Relaxed structures: Ge3Si3N8

In Ge3Si3N8, every Ge atom was replaced by Zr or Hf. Each began in the structure of Ge3Si3N8, and the atoms and the lattice relaxed within its symmetry.

Hf3Si3N8 (Imm2), held on the lattice of Ge3Si3N8, relaxed in PBE:
{"group": "Imm2", "cell": {"a": 5.681, "b": 5.704, "c": 8.053}, "sites": [["Hf", "2a", 0, 0, 0.5002], ["Hf", "4d", 0, 0.248, 0.1174], ["N", "4c", 0.237, 0.5, 0.6155], ["N", "4c", 0.247, 0.5, 0.1566], ["N", "4d", 0, 0.2405, 0.8637], ["N", "4d", 0, 0.2926, 0.3748], ["Si", "2b", 0, 0.5, 0.7438], ["Si", "4c", 0.2385, 0.5, 0.375]]}
